Relaxed structures: Ti4Ru6Bi2SbAs

Biaxial strain was applied to Ti4Ru6Bi2SbAs in the (001) plane. Positive strain is tensile. Indices refer to the conventional cell of the ordered crystal (Cm). The atoms and the rest of the lattice relaxed, so that the only stress is the imposed one.

Ti4Ru6Bi2SbAs (Cm), relaxed in r2SCAN (VASP):
{"group": "Cm", "cell": {"a": 14.295, "b": 4.41, "c": 7.646, "beta": 100.3}, "sites": [["As", "2a", 0.3845, 0.5, 0.6287], ["Bi", "2a", 0.1164, 0, 0.3731], ["Bi", "2a", 0.1202, 0.5, 0.8723], ["Ru", "2a", 0.0642, 0, 0.6888], ["Ru", "2a", 0.0715, 0.5, 0.1894], ["Ru", "2a", 0.1962, 0, 0.0662], ["Ru", "2a", 0.1975, 0.5, 0.5646], ["Ru", "2a", 0.3181, 0, 0.4453], ["Ru", "2a", 0.3185, 0.5, 0.9327], ["Sb", "2a", 0.3869, 0, 0.1294], ["Ti", "2a", 0.2649, 0.5, 0.2589], ["Ti", "2a", 0.2655, 0, 0.7519], ["Ti", "2a", 0.4946, 0, 0.506], ["Ti", "2a", 0.4968, 0.5, 0.9914]]}

Ti4Ru6Bi2SbAs (Cm), -1% biaxial strain in the (001) plane, relaxed in r2SCAN (VASP):
{"group": "Cm", "cell": {"a": 14.152, "b": 4.366, "c": 7.71, "beta": 100.1}, "sites": [["As", "2a", 0.3845, 0.5, 0.6298], ["Bi", "2a", 0.1157, 0, 0.3728], ["Bi", "2a", 0.1195, 0.5, 0.872], ["Ru", "2a", 0.0646, 0, 0.6877], ["Ru", "2a", 0.0719, 0.5, 0.1883], ["Ru", "2a", 0.196, 0, 0.0663], ["Ru", "2a", 0.1973, 0.5, 0.565], ["Ru", "2a", 0.3179, 0, 0.4449], ["Ru", "2a", 0.3184, 0.5, 0.932], ["Sb", "2a", 0.3868, 0, 0.1308], ["Ti", "2a", 0.2652, 0.5, 0.2591], ["Ti", "2a", 0.2662, 0, 0.7522], ["Ti", "2a", 0.4948, 0, 0.5061], ["Ti", "2a", 0.497, 0.5, 0.9915]]}

Ti4Ru6Bi2SbAs (Cm), -1% biaxial strain in the (001) plane, relaxed in PBEsol (VASP):
{"group": "Cm", "cell": {"a": 14.033, "b": 4.344, "c": 7.673, "beta": 100.11}, "sites": [["As", "2a", 0.3845, 0.5, 0.6295], ["Bi", "2a", 0.115, 0, 0.3728], ["Bi", "2a", 0.1189, 0.5, 0.8717], ["Ru", "2a", 0.0651, 0, 0.6878], ["Ru", "2a", 0.0727, 0.5, 0.1885], ["Ru", "2a", 0.1958, 0, 0.0662], ["Ru", "2a", 0.1973, 0.5, 0.565], ["Ru", "2a", 0.3175, 0, 0.4448], ["Ru", "2a", 0.318, 0.5, 0.9319], ["Sb", "2a", 0.3871, 0, 0.1311], ["Ti", "2a", 0.2657, 0.5, 0.2592], ["Ti", "2a", 0.2665, 0, 0.7525], ["Ti", "2a", 0.4947, 0, 0.5061], ["Ti", "2a", 0.497, 0.5, 0.9916]]}

Ti4Ru6Bi2SbAs (Cm), -2% biaxial strain in the (001) plane, relaxed in r2SCAN (VASP):
{"group": "Cm", "cell": {"a": 14.009, "b": 4.322, "c": 7.778, "beta": 99.87}, "sites": [["As", "2a", 0.3845, 0.5, 0.6309], ["Bi", "2a", 0.1149, 0, 0.3726], ["Bi", "2a", 0.1188, 0.5, 0.8716], ["Ru", "2a", 0.0651, 0, 0.6866], ["Ru", "2a", 0.0724, 0.5, 0.1872], ["Ru", "2a", 0.1958, 0, 0.0664], ["Ru", "2a", 0.1971, 0.5, 0.5655], ["Ru", "2a", 0.3177, 0, 0.4443], ["Ru", "2a", 0.3183, 0.5, 0.9313], ["Sb", "2a", 0.3868, 0, 0.1322], ["Ti", "2a", 0.2655, 0.5, 0.2595], ["Ti", "2a", 0.2668, 0, 0.7525], ["Ti", "2a", 0.4949, 0, 0.5063], ["Ti", "2a", 0.4972, 0.5, 0.9917]]}

Ti4Ru6Bi2SbAs (Cm), -2% biaxial strain in the (001) plane, relaxed in PBEsol (VASP):
{"group": "Cm", "cell": {"a": 13.891, "b": 4.3, "c": 7.743, "beta": 99.86}, "sites": [["As", "2a", 0.3844, 0.5, 0.6305], ["Bi", "2a", 0.1142, 0, 0.3725], ["Bi", "2a", 0.1181, 0.5, 0.8713], ["Ru", "2a", 0.0656, 0, 0.6866], ["Ru", "2a", 0.0732, 0.5, 0.1874], ["Ru", "2a", 0.1956, 0, 0.0662], ["Ru", "2a", 0.1971, 0.5, 0.5654], ["Ru", "2a", 0.3173, 0, 0.4443], ["Ru", "2a", 0.3178, 0.5, 0.9311], ["Sb", "2a", 0.3871, 0, 0.1326], ["Ti", "2a", 0.266, 0.5, 0.2594], ["Ti", "2a", 0.2672, 0, 0.7529], ["Ti", "2a", 0.4948, 0, 0.5064], ["Ti", "2a", 0.4972, 0.5, 0.9918]]}

Ti4Ru6Bi2SbAs (Cm), -3% biaxial strain in the (001) plane, relaxed in r2SCAN (VASP):
{"group": "Cm", "cell": {"a": 13.866, "b": 4.278, "c": 7.851, "beta": 99.62}, "sites": [["As", "2a", 0.3844, 0.5, 0.632], ["Bi", "2a", 0.1141, 0, 0.3724], ["Bi", "2a", 0.1181, 0.5, 0.8713], ["Ru", "2a", 0.0655, 0, 0.6854], ["Ru", "2a", 0.0729, 0.5, 0.186], ["Ru", "2a", 0.1957, 0, 0.0666], ["Ru", "2a", 0.197, 0.5, 0.566], ["Ru", "2a", 0.3176, 0, 0.4438], ["Ru", "2a", 0.3182, 0.5, 0.9305], ["Sb", "2a", 0.3868, 0, 0.1337], ["Ti", "2a", 0.2657, 0.5, 0.2598], ["Ti", "2a", 0.2674, 0, 0.7527], ["Ti", "2a", 0.4949, 0, 0.5066], ["Ti", "2a", 0.4974, 0.5, 0.9918]]}

Ti4Ru6Bi2SbAs (Cm), -3% biaxial strain in the (001) plane, relaxed in PBEsol (VASP):
{"group": "Cm", "cell": {"a": 13.749, "b": 4.256, "c": 7.817, "beta": 99.59}, "sites": [["As", "2a", 0.3844, 0.5, 0.6316], ["Bi", "2a", 0.1133, 0, 0.3723], ["Bi", "2a", 0.1173, 0.5, 0.871], ["Ru", "2a", 0.0661, 0, 0.6854], ["Ru", "2a", 0.0737, 0.5, 0.1862], ["Ru", "2a", 0.1955, 0, 0.0662], ["Ru", "2a", 0.197, 0.5, 0.5659], ["Ru", "2a", 0.3171, 0, 0.4438], ["Ru", "2a", 0.3177, 0.5, 0.9304], ["Sb", "2a", 0.3871, 0, 0.1341], ["Ti", "2a", 0.2663, 0.5, 0.2598], ["Ti", "2a", 0.2679, 0, 0.7532], ["Ti", "2a", 0.4949, 0, 0.5067], ["Ti", "2a", 0.4974, 0.5, 0.992]]}

Ti4Ru6Bi2SbAs (Cm), -3% biaxial strain in the (001) plane, other dimensions held, relaxed in r2SCAN (VASP):
{"group": "Cm", "cell": {"a": 13.866, "b": 4.278, "c": 7.638, "beta": 99.99}, "sites": [["As", "2a", 0.3847, 0.5, 0.6303], ["Bi", "2a", 0.1143, 0, 0.3725], ["Bi", "2a", 0.1182, 0.5, 0.8714], ["Ru", "2a", 0.0648, 0, 0.6869], ["Ru", "2a", 0.0723, 0.5, 0.1878], ["Ru", "2a", 0.1957, 0, 0.0663], ["Ru", "2a", 0.197, 0.5, 0.5653], ["Ru", "2a", 0.3176, 0, 0.4445], ["Ru", "2a", 0.3182, 0.5, 0.932], ["Sb", "2a", 0.3872, 0, 0.1321], ["Ti", "2a", 0.2665, 0.5, 0.2594], ["Ti", "2a", 0.2673, 0, 0.753], ["Ti", "2a", 0.4949, 0, 0.5056], ["Ti", "2a", 0.4971, 0.5, 0.9916]]}

Ti4Ru6Bi2SbAs (Cm), -3% biaxial strain in the (001) plane, other dimensions held, relaxed in PBEsol (VASP):
{"group": "Cm", "cell": {"a": 13.749, "b": 4.256, "c": 7.599, "beta": 100.03}, "sites": [["As", "2a", 0.3847, 0.5, 0.6301], ["Bi", "2a", 0.1135, 0, 0.3724], ["Bi", "2a", 0.1174, 0.5, 0.871], ["Ru", "2a", 0.0653, 0, 0.687], ["Ru", "2a", 0.0732, 0.5, 0.1879], ["Ru", "2a", 0.1956, 0, 0.0662], ["Ru", "2a", 0.1969, 0.5, 0.5652], ["Ru", "2a", 0.3171, 0, 0.4445], ["Ru", "2a", 0.3177, 0.5, 0.9319], ["Sb", "2a", 0.3876, 0, 0.1324], ["Ti", "2a", 0.2672, 0.5, 0.2595], ["Ti", "2a", 0.2678, 0, 0.7533], ["Ti", "2a", 0.4948, 0, 0.5055], ["Ti", "2a", 0.4971, 0.5, 0.9917]]}
